Relaxed structures: BiSbTe3

In a sheet of BiSbTe3, every Te atom was replaced by S or Se. Each began in the structure of BiSbTe3, and the atoms and the in-plane lattice relaxed within its symmetry.

A sheet of BiSbS3, relaxed in r2SCAN (VASP):
10
Lattice="3.9312 0 0 0 7.2277 0 0 0 19.6146" pbc="T T F"
S 2.948 2.723 6.573
S 0.983 6.776 6.565
Sb 2.948 0.6 7.859
Bi 0.983 4.075 8.06
S 0.983 2.03 9.819
S 2.948 5.198 9.796
Bi 2.948 3.153 11.555
Sb 0.983 6.628 11.755
S 2.948 0.452 13.05
S 0.983 4.504 13.041

A sheet of BiSbSe3, relaxed in r2SCAN (VASP):
10
Lattice="4.0894 0 0 0 7.1565 0 0 0 19.9527" pbc="T T F"
Se 3.067 2.89 6.503
Se 1.022 6.653 6.485
Sb 3.067 0.639 7.92
Bi 1.022 4.146 8.159
Se 1.022 1.823 9.95
Se 3.067 5.334 10.003
Bi 3.067 3.01 11.794
Sb 1.022 6.518 12.032
Se 1.022 4.267 13.449
Se 3.067 0.503 13.468
